Relaxed structures: PbSiC2

In PbSiC2, one Si atom in 8 was replaced by Al, Ge or In. All runs used one cell of 32 atoms, in which the atoms and the lattice relaxed.

Al substituting for Si in PbSiC2 (P-4m2), 1 in 8, relaxed in PBE (VASP):
{"group": "I-42m", "cell": {"a": 9.615, "c": 9.873}, "sites": [["Al", "2a", 0, 0, 0], ["C", "8i", 0.1228, 0.1228, 0.4014], ["C", "8i", 0.1326, 0.1326, 0.8987], ["C", "16j", 0.1242, 0.3745, 0.5964], ["Pb", "16j", 0.0007, 0.2506, 0.751], ["Si", "2b", 0, 0, 0.5], ["Si", "4c", 0, 0.5, 0], ["Si", "8i", 0.2474, 0.2474, 0.4974]]}

Ge substituting for Si in PbSiC2 (P-4m2), 1 in 8, relaxed in PBE (VASP):
{"group": "I-42m", "cell": {"a": 9.611, "c": 9.86}, "sites": [["C", "8i", 0.1241, 0.1241, 0.4023], ["C", "8i", 0.1305, 0.1305, 0.8973], ["C", "16j", 0.1249, 0.375, 0.0969], ["Ge", "2a", 0, 0, 0], ["Pb", "16j", 0.0003, 0.2512, 0.251], ["Si", "2b", 0, 0, 0.5], ["Si", "4c", 0, 0.5, 0], ["Si", "8i", 0.2484, 0.2484, 0.4995]]}

In substituting for Si in PbSiC2 (P-4m2), 1 in 8, relaxed in PBE (VASP):
{"group": "I-42m", "cell": {"a": 9.696, "c": 9.9}, "sites": [["C", "8i", 0.1211, 0.1211, 0.4011], ["C", "8i", 0.143, 0.143, 0.8882], ["C", "16j", 0.1244, 0.3751, 0.595], ["In", "2a", 0, 0, 0], ["Pb", "16j", 0.0001, 0.2531, 0.2509], ["Si", "2b", 0, 0, 0.5], ["Si", "4c", 0, 0.5, 0], ["Si", "8i", 0.2445, 0.2445, 0.4962]]}
